Relaxed structures: TaW7

In TaW7, every Ta atom was replaced by Al or Nb. Each began in the structure of TaW7, and the atoms and the lattice relaxed within its symmetry.

NbW7 (P2/m), relaxed in PBEsol (VASP):
{"group": "P2/m", "cell": {"a": 2.74, "b": 8.969, "c": 5.253, "beta": 100.05}, "sites": [["Nb", "1b", 0, 0.5, 0], ["W", "1a", 0, 0, 0], ["W", "1g", 0.5, 0, 0.5], ["W", "1h", 0.5, 0.5, 0.5], ["W", "4o", 0.2501, 0.2475, 0.7491]]}
